Relaxed structures: TiAg

In TiAg, one Ag atom in 16 was replaced by Sn or W. All runs used one cell of 32 atoms, in which the atoms and the lattice relaxed.

TiAg (P4/nmm), relaxed in r2SCAN+SOC:
{"group": "P4/nmm", "origin": 2, "cell": {"a": 2.898, "c": 8.152}, "sites": [["Ag", "2c", 0.25, 0.25, 0.3727], ["Ti", "2c", 0.25, 0.25, 0.8842]]}

Sn substituting for Ag in TiAg (P4/nmm), 1 in 16, relaxed in r2SCAN:
{"group": "I4mm", "cell": {"a": 8.243, "c": 16.291}, "sites": [["Ag", "2a", 0, 0, 0.6891], ["Ag", "4b", 0, 0.5, 0.1889], ["Ag", "8c", 0.2475, 0.2475, 0.6896], ["Ag", "8d", 0, 0.2492, 0.5615], ["Ag", "8d", 0, 0.2534, 0.0592], ["Sn", "2a", 0, 0, 0.1833], ["Ti", "2a", 0, 0, 0.4327], ["Ti", "2a", 0, 0, 0.9342], ["Ti", "4b", 0, 0.5, 0.4341], ["Ti", "8c", 0.248, 0.248, 0.4333], ["Ti", "8d", 0, 0.2485, 0.8181], ["Ti", "8d", 0, 0.2529, 0.3171]]}

Sn substituting for Ag in TiAg (P4/nmm), 1 in 16, relaxed in PBEsol:
{"group": "I4mm", "cell": {"a": 8.167, "c": 16.094}, "sites": [["Ag", "2a", 0, 0, 0.6888], ["Ag", "4b", 0, 0.5, 0.189], ["Ag", "8c", 0.2477, 0.2477, 0.6893], ["Ag", "8d", 0, 0.2494, 0.5617], ["Ag", "8d", 0, 0.2535, 0.0593], ["Sn", "2a", 0, 0, 0.1826], ["Ti", "2a", 0, 0, 0.4339], ["Ti", "2a", 0, 0, 0.9344], ["Ti", "4b", 0, 0.5, 0.4342], ["Ti", "8c", 0.2482, 0.2482, 0.4337], ["Ti", "8d", 0, 0.2487, 0.8175], ["Ti", "8d", 0, 0.2522, 0.317]]}

Sn substituting for Ag in TiAg (P4/nmm), 1 in 16, relaxed in r2SCAN+SOC:
{"group": "I4mm", "cell": {"a": 8.243, "c": 16.282}, "sites": [["Ag", "2a", 0, 0, 0.689], ["Ag", "4b", 0, 0.5, 0.1888], ["Ag", "8c", 0.2475, 0.2475, 0.6895], ["Ag", "8d", 0, 0.2492, 0.5616], ["Ag", "8d", 0, 0.2534, 0.0592], ["Sn", "2a", 0, 0, 0.1833], ["Ti", "2a", 0, 0, 0.4328], ["Ti", "2a", 0, 0, 0.9343], ["Ti", "4b", 0, 0.5, 0.4341], ["Ti", "8c", 0.248, 0.248, 0.4333], ["Ti", "8d", 0, 0.2485, 0.818], ["Ti", "8d", 0, 0.2529, 0.317]]}

Sn substituting for Ag in TiAg (P4/nmm), 1 in 16, relaxed in HSE06:
{"group": "I4mm", "cell": {"a": 8.265, "c": 16.309}, "sites": [["Ag", "2a", 0, 0, 0.69], ["Ag", "4b", 0, 0.5, 0.1894], ["Ag", "8c", 0.2482, 0.2482, 0.69], ["Ag", "8d", 0, 0.2492, 0.561], ["Ag", "8d", 0, 0.2533, 0.0589], ["Sn", "2a", 0, 0, 0.1831], ["Ti", "2a", 0, 0, 0.4309], ["Ti", "2a", 0, 0, 0.9335], ["Ti", "4b", 0, 0.5, 0.4327], ["Ti", "8c", 0.2478, 0.2478, 0.432], ["Ti", "8d", 0, 0.2483, 0.8197], ["Ti", "8d", 0, 0.2529, 0.3181]]}

W substituting for Ag in TiAg (P4/nmm), 1 in 16, relaxed in r2SCAN:
{"group": "I4mm", "cell": {"a": 8.216, "c": 16.196}, "sites": [["Ag", "2a", 0, 0, 0.6873], ["Ag", "4b", 0, 0.5, 0.1884], ["Ag", "8c", 0.2474, 0.2474, 0.6878], ["Ag", "8d", 0, 0.2465, 0.0651], ["Ag", "8d", 0, 0.2496, 0.5596], ["Ti", "2a", 0, 0, 0.4253], ["Ti", "2a", 0, 0, 0.9348], ["Ti", "4b", 0, 0.5, 0.4326], ["Ti", "8c", 0.2495, 0.2495, 0.9336], ["Ti", "8d", 0, 0.2474, 0.8178], ["Ti", "8d", 0, 0.2507, 0.3124], ["W", "2a", 0, 0, 0.2054]]}

W substituting for Ag in TiAg (P4/nmm), 1 in 16, relaxed in PBEsol:
{"group": "I4mm", "cell": {"a": 8.148, "c": 15.96}, "sites": [["Ag", "2a", 0, 0, 0.6874], ["Ag", "4b", 0, 0.5, 0.188], ["Ag", "8c", 0.2477, 0.2477, 0.6878], ["Ag", "8d", 0, 0.2464, 0.0649], ["Ag", "8d", 0, 0.2495, 0.5597], ["Ti", "2a", 0, 0, 0.4256], ["Ti", "2a", 0, 0, 0.9349], ["Ti", "4b", 0, 0.5, 0.4332], ["Ti", "8c", 0.2493, 0.2493, 0.9342], ["Ti", "8d", 0, 0.2475, 0.8172], ["Ti", "8d", 0, 0.2518, 0.3127], ["W", "2a", 0, 0, 0.2046]]}

W substituting for Ag in TiAg (P4/nmm), 1 in 16, relaxed in r2SCAN+SOC:
{"group": "I4mm", "cell": {"a": 8.215, "c": 16.186}, "sites": [["Ag", "2a", 0, 0, 0.6873], ["Ag", "4b", 0, 0.5, 0.1884], ["Ag", "8c", 0.2475, 0.2475, 0.6878], ["Ag", "8d", 0, 0.2465, 0.065], ["Ag", "8d", 0, 0.2497, 0.5597], ["Ti", "2a", 0, 0, 0.4257], ["Ti", "2a", 0, 0, 0.9349], ["Ti", "4b", 0, 0.5, 0.4326], ["Ti", "8c", 0.2496, 0.2496, 0.9337], ["Ti", "8d", 0, 0.2474, 0.8178], ["Ti", "8d", 0, 0.2506, 0.3125], ["W", "2a", 0, 0, 0.2042]]}

W substituting for Ag in TiAg (P4/nmm), 1 in 16, relaxed in HSE06:
{"group": "I4mm", "cell": {"a": 8.218, "c": 16.321}, "sites": [["Ag", "2a", 0, 0, 0.6877], ["Ag", "4b", 0, 0.5, 0.1894], ["Ag", "8c", 0.248, 0.248, 0.6883], ["Ag", "8d", 0, 0.2466, 0.0646], ["Ag", "8d", 0, 0.2499, 0.5593], ["Ti", "2a", 0, 0, 0.4249], ["Ti", "2a", 0, 0, 0.9334], ["Ti", "4b", 0, 0.5, 0.4307], ["Ti", "8c", 0.2496, 0.2496, 0.9319], ["Ti", "8d", 0, 0.2472, 0.8193], ["Ti", "8d", 0, 0.249, 0.3136], ["W", "2a", 0, 0, 0.2059]]}
